Mn6PtNiN2 (P4/mmm)

Mn6PtNiN2 was derived from Mn6IrNiN2 (P4/mmm; itself made from Mn3IrN by substitution) by replacing Ir by Pt.

Quantum ESPRESSO relaxed the cell in LDA, with GBRV 1.5 ultrasoft LDA pseudopotentials, cutoffs of 45 Ry for the orbitals and 360 Ry for the density, and Gaussian smearing of 0.1 eV. A copy was also relaxed with the machine-learned potential PET-OMat-S and r2SCAN (our DFT code).

Computing times, on virtual CPUs of a shared Intel Xeon (Granite Rapids) server
Method | k-points | One run
LDA (Quantum ESPRESSO) | 9×9×5 | 2.1 min on 8 CPUs
r2SCAN (our DFT code) | 9×9×5 | not given
PET-OMat-S | n/a | under 1 s on 1 CPU
One run is the wall time to compute the 10-atom cell from scratch, at fixed geometry with those k-points, plus any analysis of its bands, orbitals and charges, which differs between methods.

The density of states is a broadened average over interpolated bands, and can be 20% or more from the value at the Fermi level itself. The properties listed below are for a state with no moment on Mn or Ni. The formation energy's elemental references include antiferromagnetic fcc Mn.

Property | LDA | PET-OMat-S | r2SCAN
Formation energy (eV/atom) | −0.363 | −0.306 | 0.105
Volume per atom (Å³) | 9.82 | 11.80 | 10.18
Bulk modulus (GPa) | n/a | 80 | n/a
Density of states at E_F (states/eV per atom) | 1.16 | n/a | 1.20
Highest phonon at Γ (cm⁻¹) | n/a | 613 | 727

It has no band gap in LDA, and the states at the Fermi level are mainly Mn d.

At 0 K, r2SCAN finds it unstable, with imaginary vibration at the zone centre (down to 164i cm⁻¹).

data_Mn6PtNiN2
_symmetry_space_group_name_H-M 'P4/mmm'
_symmetry_Int_Tables_number 123
_cell_length_a 3.664
_cell_length_b 3.664
_cell_length_c 7.317
_cell_angle_alpha 90
_cell_angle_beta 90
_cell_angle_gamma 90
loop_
_atom_site_label
_atom_site_fract_x
_atom_site_fract_y
_atom_site_fract_z
N1 0.5 0.5 0.248
Mn1 0.5 0.5 0
Mn2 0 0.5 0.2434
Mn3 0.5 0.5 0.5
Ni1 0 0 0
Pt1 0 0 0.5